Relaxed structures: Ca2Mn3O8

In Ca2Mn3O8, a fraction x of the Mn atoms was replaced by Ti. Every composition used one cell of 13 atoms with 3 of these sites, and the atoms and the lattice relaxed.

Ca2Ti3O8 (C2/m), relaxed in PBEsol:
{"group": "C2/m", "cell": {"a": 11.071, "b": 6.045, "c": 5.03, "beta": 110.46}, "sites": [["Ca", "4i", 0.2258, 0.5, 0.6615], ["O", "4i", 0.0999, 0, 0.9059], ["O", "4i", 0.1037, 0.5, 0.9506], ["O", "8j", 0.1045, 0.2203, 0.3939], ["Ti", "2c", 0, 0, 0.5], ["Ti", "4g", 0, 0.2661, 0]]}
